Relaxed structures: Sc2GeSiO7

The Si and Ge atoms of Sc2GeSiO7 were arranged in different patterns on the sites that they share. All patterns used one cell of 22 atoms with 4 of these sites, and the atoms and the lattice relaxed.

Sc2GeSiO7 (C2/m), C2/m order with 0% unlike pairs, relaxed in PBEsol (VASP):
{"group": "C2/m", "cell": {"a": 10.379, "b": 8.601, "c": 6.519, "beta": 115.27}, "sites": [["Ge", "4i", 0.0475, 0, 0.2888], ["O", "2a", 0, 0, 0], ["O", "2d", 0, 0.5, 0.5], ["O", "4i", 0.1061, 0.5, 0.2102], ["O", "4i", 0.1199, 0, 0.7031], ["O", "8j", 0.1456, 0.343, 0.8775], ["O", "8j", 0.1458, 0.1707, 0.3897], ["Sc", "8j", 0.2435, 0.3093, 0.2427], ["Si", "4i", 0.0474, 0.5, 0.771]]}
